Relaxed structures: PtNiCu2Al6

One point defect at a time was put into PtNiCu2Al6: Al vacancy (site 3 of 6); Cu vacancy (next to 8 Al and 3 Pt). The perfect cell has 30 atoms. Its lattice was held, and the atoms relaxed.

PtNiCu2Al6 (P3m1), relaxed in r2SCAN+SOC:
{"group": "P3m1", "cell": {"a": 4.141, "c": 9.9}, "sites": [["Al", "1a", 0, 0, 0.3117], ["Al", "1a", 0, 0, 0.8284], ["Al", "1b", "1/3", "2/3", 0.0165], ["Al", "1b", "1/3", "2/3", 0.505], ["Al", "1c", "2/3", "1/3", 0.1716], ["Al", "1c", "2/3", "1/3", 0.6791], ["Cu", "1c", "2/3", "1/3", 0.4175], ["Cu", "1c", "2/3", "1/3", 0.926], ["Ni", "1a", 0, 0, 0.0707], ["Pt", "1a", 0, 0, 0.5735]]}

A neutral Al vacancy (site 3 of 6) in PtNiCu2Al6 (P3m1), 30-atom cell, relaxed in r2SCAN:
{"group": "P31m", "cell": {"a": 7.174, "c": 9.903}, "sites": [["Al", "1a", 0, 0, 0.176], ["Al", "2b", "1/3", "2/3", 0.1715], ["Al", "2b", "1/3", "2/3", 0.6897], ["Al", "3c", 0, 0.3095, 0.8226], ["Al", "3c", 0, 0.334, 0.3225], ["Al", "3c", 0, 0.6641, 0.9778], ["Al", "3c", 0, 0.6741, 0.5033], ["Cu", "3c", 0, 0.3352, 0.0722], ["Cu", "3c", 0, 0.3409, 0.579], ["Ni", "1a", 0, 0, 0.9423], ["Ni", "2b", "1/3", "2/3", 0.9304], ["Pt", "1a", 0, 0, 0.426], ["Pt", "2b", "1/3", "2/3", 0.4259]]}

A neutral Al vacancy (site 3 of 6) in PtNiCu2Al6 (P3m1), 30-atom cell, relaxed in PBEsol:
{"group": "P31m", "cell": {"a": 7.164, "c": 9.891}, "sites": [["Al", "1a", 0, 0, 0.1763], ["Al", "2b", "1/3", "2/3", 0.1718], ["Al", "2b", "1/3", "2/3", 0.6902], ["Al", "3c", 0, 0.3058, 0.8208], ["Al", "3c", 0, 0.334, 0.322], ["Al", "3c", 0, 0.6633, 0.9783], ["Al", "3c", 0, 0.6742, 0.5055], ["Cu", "3c", 0, 0.3348, 0.0711], ["Cu", "3c", 0, 0.3408, 0.578], ["Ni", "1a", 0, 0, 0.9422], ["Ni", "2b", "1/3", "2/3", 0.9308], ["Pt", "1a", 0, 0, 0.4268], ["Pt", "2b", "1/3", "2/3", 0.4268]]}

A neutral Al vacancy (site 3 of 6) in PtNiCu2Al6 (P3m1), 30-atom cell, relaxed in r2SCAN+SOC:
{"group": "P31m", "cell": {"a": 7.173, "c": 9.9}, "sites": [["Al", "1a", 0, 0, 0.1763], ["Al", "2b", "1/3", "2/3", 0.1719], ["Al", "2b", "1/3", "2/3", 0.6897], ["Al", "3c", 0, 0.3096, 0.8227], ["Al", "3c", 0, 0.334, 0.3228], ["Al", "3c", 0, 0.6641, 0.9779], ["Al", "3c", 0, 0.674, 0.5021], ["Cu", "3c", 0, 0.3353, 0.0723], ["Cu", "3c", 0, 0.3408, 0.579], ["Ni", "1a", 0, 0, 0.9424], ["Ni", "2b", "1/3", "2/3", 0.9306], ["Pt", "1a", 0, 0, 0.4259], ["Pt", "2b", "1/3", "2/3", 0.4263]]}

A neutral Cu vacancy (next to 8 Al and 3 Pt) in PtNiCu2Al6 (P3m1), 30-atom cell, relaxed in r2SCAN:
{"group": "P31m", "cell": {"a": 7.174, "c": 9.903}, "sites": [["Al", "1a", 0, 0, 0.3302], ["Al", "1a", 0, 0, 0.8238], ["Al", "2b", "1/3", "2/3", 0.3199], ["Al", "2b", "1/3", "2/3", 0.8279], ["Al", "3c", 0, 0.3197, 0.4998], ["Al", "3c", 0, 0.3327, 0.9828], ["Al", "3c", 0, 0.6679, 0.1714], ["Al", "3c", 0, 0.6687, 0.6863], ["Cu", "1a", 0, 0, 0.0745], ["Cu", "2b", "1/3", "2/3", 0.0726], ["Cu", "2b", "1/3", "2/3", 0.5817], ["Ni", "3c", 0, 0.6659, 0.9283], ["Pt", "3c", 0, 0.6599, 0.4265]]}

A neutral Cu vacancy (next to 8 Al and 3 Pt) in PtNiCu2Al6 (P3m1), 30-atom cell, relaxed in PBEsol:
{"group": "P31m", "cell": {"a": 7.164, "c": 9.891}, "sites": [["Al", "1a", 0, 0, 0.33], ["Al", "1a", 0, 0, 0.8223], ["Al", "2b", "1/3", "2/3", 0.3193], ["Al", "2b", "1/3", "2/3", 0.8271], ["Al", "3c", 0, 0.3182, 0.5021], ["Al", "3c", 0, 0.3326, 0.9827], ["Al", "3c", 0, 0.6682, 0.1714], ["Al", "3c", 0, 0.6684, 0.6864], ["Cu", "1a", 0, 0, 0.0736], ["Cu", "2b", "1/3", "2/3", 0.0717], ["Cu", "2b", "1/3", "2/3", 0.5806], ["Ni", "3c", 0, 0.6658, 0.9286], ["Pt", "3c", 0, 0.6587, 0.4269]]}

A neutral Cu vacancy (next to 8 Al and 3 Pt) in PtNiCu2Al6 (P3m1), 30-atom cell, relaxed in r2SCAN+SOC:
{"group": "P31m", "cell": {"a": 7.173, "c": 9.9}, "sites": [["Al", "1a", 0, 0, 0.3305], ["Al", "1a", 0, 0, 0.8237], ["Al", "2b", "1/3", "2/3", 0.3201], ["Al", "2b", "1/3", "2/3", 0.8277], ["Al", "3c", 0, 0.3201, 0.4986], ["Al", "3c", 0, 0.3327, 0.983], ["Al", "3c", 0, 0.6679, 0.1717], ["Al", "3c", 0, 0.6689, 0.6863], ["Cu", "1a", 0, 0, 0.0746], ["Cu", "2b", "1/3", "2/3", 0.0728], ["Cu", "2b", "1/3", "2/3", 0.5816], ["Ni", "3c", 0, 0.6659, 0.9285], ["Pt", "3c", 0, 0.66, 0.4268]]}
